Pb4ZnS2Te3 (R3m)

This crystal was built from Pb4HgS2Te3 (R3m; itself made from PbTe by substitution) by replacing Hg by Zn.

Method
The geometry is from LDA (VASP, 450 eV cutoff) under symmetry constraints. Single-point runs followed with r2SCAN+rVV10 (VASP). Values from the machine-learned potential PET-OMAD-S follow a separate relaxation.

Computing times, on virtual CPUs of a shared server
Method | k-points | One run
LDA (VASP) | 7×7×7 | 4.1 min on 2 CPUs
r2SCAN+rVV10 (VASP) | 7×7×7 | 29 min on 4 CPUs
PET-OMAD-S | n/a | under 1 s on 1 CPU
One run is the wall time to compute the 10-atom cell from scratch, at fixed geometry with those k-points, plus any analysis of its bands, orbitals and charges, which differs between methods.

A machine-learned potential finds that this structure, once disturbed, distorts and gains at least 73 meV per atom. Spin-orbit coupling is left out of the properties listed below, though the crystal holds Pb and Te. The formation energy's elemental references include the S8 molecule.

Structure
data_Pb4ZnS2Te3
_symmetry_space_group_name_H-M 'R3m'
_symmetry_Int_Tables_number 160
_cell_length_a 4.26
_cell_length_b 4.26
_cell_length_c 52.289
_cell_angle_alpha 90
_cell_angle_beta 90
_cell_angle_gamma 120
loop_
_atom_site_label
_atom_site_fract_x
_atom_site_fract_y
_atom_site_fract_z
S1 0 0 0.0062
S2 0 0 0.7936
Te1 0 0 0.409
Te2 0 0 0.1949
Te3 0 0 0.6038
Zn1 0 0 0.0991
Pb1 0 0 0.7012
Pb2 0 0 0.4884
Pb3 0 0 0.8974
Pb4 0 0 0.3065

Properties
Method | Band gap (eV) | Formation energy (eV/atom) | Volume per atom (Å³) | Harmonic-mean electron mass (m_e)
LDA | 0.20 | −0.377 | 27.39 | n/a
PET-OMAD-S | n/a | −0.367 | 28.01 | n/a
r2SCAN+rVV10 | 0.45 | n/a | n/a | 0.195

Local-orbital PBE in the program CP2K disagrees on the volume per atom, giving 30.77 Å³.

Stability
At 0 K, PET-OMAD-S finds it unstable, with imaginary vibration at the zone centre (down to 41i cm⁻¹).